Relaxed structures: Na3AsSe3

In Na3AsSe3, one As atom in 4 was replaced by Si or P. All runs used one cell of 28 atoms, in which the atoms and the lattice relaxed.

Na3AsSe3 (P213), relaxed in PBEsol (VASP):
{"group": "P2_13", "cell": {"a": 8.807}, "sites": [["As", "4a", 0.0316, 0.0316, 0.0316], ["Na", "4a", 0.0819, 0.9181, 0.4181], ["Na", "4a", 0.1758, 0.6758, 0.8242], ["Na", "4a", 0.1855, 0.3145, 0.6855], ["Se", "12b", 0.0008, 0.2716, 0.3859]]}

Si substituting for As in Na3AsSe3 (P213), 1 in 4, spin-polarized, relaxed in PBEsol (VASP):
{"group": "R3", "cell": {"a": 12.436, "c": 15.34}, "sites": [["As", "9b", 0.1465, 0.7906, 0.3243], ["Na", "3a", 0, 0, 0.3254], ["Na", "3a", 0, 0, 0.5814], ["Na", "3a", 0, 0, 0.809], ["Na", "9b", 0.1179, 0.7233, 0.8065], ["Na", "9b", 0.1181, 0.3824, 0.5594], ["Na", "9b", 0.1223, 0.3759, 0.0631], ["Se", "9b", 0.0259, 0.207, 0.7056], ["Se", "9b", 0.0397, 0.8492, 0.9622], ["Se", "9b", 0.0521, 0.8316, 0.4483], ["Se", "9b", 0.0532, 0.2198, 0.2215], ["Si", "3a", 0, 0, 0.0113]]}

P substituting for As in Na3AsSe3 (P213), 1 in 4, relaxed in PBEsol (VASP):
{"group": "R3", "cell": {"a": 12.403, "c": 15.368}, "sites": [["As", "9b", 0.1467, 0.7904, 0.3235], ["Na", "3a", 0, 0, 0.3249], ["Na", "3a", 0, 0, 0.5819], ["Na", "3a", 0, 0, 0.8138], ["Na", "9b", 0.1181, 0.3814, 0.5586], ["Na", "9b", 0.1187, 0.7232, 0.8043], ["Na", "9b", 0.1215, 0.3743, 0.0622], ["P", "3a", 0, 0, 0.025], ["Se", "9b", 0.026, 0.2061, 0.7052], ["Se", "9b", 0.0386, 0.8545, 0.9623], ["Se", "9b", 0.0516, 0.8308, 0.4473], ["Se", "9b", 0.0525, 0.2199, 0.2213]]}
